Computed properties of CuAs3O8 (C2/m)

The starting structure is a calculated one from the Open Quantum Materials Database.

How was it computed?
VASP relaxed the cell in r2SCAN, with PBE PAW potentials (O, Cu, As), a 520 eV cutoff, Gaussian smearing of 0.02 eV. That geometry also served for the hybrid HSE06 (VASP) and PBEsol+U (Quantum ESPRESSO; U = 6 eV on Cu 3d with atomic projectors). A copy was also relaxed with PBEsol (VASP).

Computing times, on virtual CPUs of a shared Intel Xeon server
Method | k-points | One run
r2SCAN (VASP) | 5×5×4 | not given
r2SCAN (GPAW) | 5×5×4 | 11 min on 8 CPUs
PBEsol (VASP) | 5×5×4 | not given
PBEsol+U (Quantum ESPRESSO) | 5×5×4 | not given
MS2 (GPAW) | 5×5×4 | 15 min on 8 CPUs
MGGAC (VASP) | 5×5×4 | not given
HSE03 (VASP) | 3×3×2 | not given
HSE06 (VASP) | 3×3×2 | not given
One run is the wall time to compute the 12-atom cell from scratch, at fixed geometry with those k-points, plus any analysis of its bands, orbitals and charges, which differs between methods.

A review of the runs doubts the band gap from MS2 (GPAW), as the step to a band edge, which was taken from another method's bands, may not hold here.

Where are the atoms?
The crystal is monoclinic (C2/m). Its primitive cell in extended XYZ format, in Å:
12
Lattice="4.0247 -2.6408 -0.181 4.0247 2.6408 -0.181 -0.6766 0 7.354" pbc="T T T"
O 1.466 0 3.442
O 5.907 0 3.55
O 1.778 0 0.523
O 5.595 0 6.468
O 3.858 -1.365 4.828
O 3.515 1.365 2.164
O 3.515 -1.365 2.164
O 3.858 1.365 4.828
Cu 0 0 0
As -0.338 0 3.677
As 2.449 0 2.027
As 4.923 0 4.965

What is known of its stability?
At 0 K, PBEsol finds it unstable against strain.

What does the calculation predict?
Band gap (eV): r2SCAN gives 0.02, HSE06 gives 0.75, PBEsol gives 0.00, PBEsol+U gives 0.27
Formation energy (eV/atom): r2SCAN gives −1.112, PBEsol gives −1.037
Volume per atom (Å³): r2SCAN gives 12.97, PBEsol gives 12.66
Highest TO phonon at Γ (cm⁻¹): PBEsol gives 886